Cubic Mg6GeO8 from first principles

The starting structure is a calculated one from the Alexandria database (agm006046697).

Method
r2SCAN: meta-GGA DFT (our DFT code), gave the structure
HSE06: hybrid DFT (VASP), at the r2SCAN geometry

Computing times, on virtual CPUs of a shared AMD EPYC server
Method | k-points | One run
r2SCAN (our DFT code) | 5×5×5 | 12 s on 1 CPU
r2SCAN (VASP) | 5×5×5 | not given
TASK (VASP) | 5×5×5 | not given
mBJ (VASP) | 5×5×5 | not given
HSE06 (VASP) | 3×3×3 | not given
DD-RSH-CAM+SOC (our DFT code) | 3×3×3 | 3.1 min on 2 CPUs
HSE06+BSE (VASP) | 5×5×5 | not given
One run is the wall time to compute the 15-atom cell from scratch, at fixed geometry with those k-points, plus any analysis of its bands, orbitals and charges, which differs between methods. One run of DD-RSH-CAM+SOC (our DFT code) leaves out the run for its permittivity. The time of a method with +BSE in its name includes its semilocal bands and screening, but not the run whose gap it borrows.

For the thermal conductivity, force constants were fitted to randomly displaced supercells, with k-meshes of their own, for the phonons' Boltzmann equation with three-phonon, four-phonon and isotope scattering. The crystal is perfect, ordered and at its 0 K volume, and conduction and scattering by electrons are left out. With r2SCAN or PBEsol, half of about 90 measured crystals came within a fifth and nine in ten within a factor of 2, not counting the softest and most anharmonic, for which no value is given. Heat that tunnels between modes is added, by Wigner's formula. A learned potential lacks long-range dipole forces, and is typically 10 to 25% from DFT.

Structure
The crystal is cubic (Fm-3m). Its primitive cell in POSCAR format:
Mg6GeO8
1.0
0 4.1932 4.1932
4.1932 0 4.1932
4.1932 4.1932 0
O Mg Ge
8 6 1
Direct
0.25 0.25 0.25
0.75 0.75 0.75
0.7726 0.2274 0.2274
0.2274 0.7726 0.7726
0.2274 0.7726 0.2274
0.7726 0.2274 0.7726
0.2274 0.2274 0.7726
0.7726 0.7726 0.2274
0.5 0 0
0.5 0 0.5
0 0.5 0.5
0 0.5 0
0.5 0.5 0
0 0 0.5
0 0 0

Stability
At 0 K, r2SCAN finds no imaginary vibration at the zone centre.

Properties
Property | Method and value
Band gap (eV) | r2SCAN gives 5.15, HSE06 gives 6.19
Formation energy (eV/atom) | r2SCAN gives −2.772
Volume per atom (Å³) | r2SCAN gives 9.83
Mean lattice thermal conductivity at 300 K (W/(m K)) | r2SCAN gives 15.3

In r2SCAN the gap is direct; the valence edge is mainly O p. The hybrid DD-RSH-CAM+SOC in our DFT code disagrees on the band gap, giving 8.41 eV. Excitons were added by the Bethe-Salpeter equation (HSE06+BSE, in VASP), on PBEsol bands moved rigidly to the gap of HSE06. The equation's k-mesh and limited bands can put its refractive index 5% off, or 10% near the absorption edge. HSE06's gap is often 1 to 3 eV too narrow in a wide-gap crystal, and about 1 eV in a thin film, which puts the excitons too low by as much, and an index up to 15% too high. In HSE06+BSE, the mean refractive index at 589 nm is 1.82.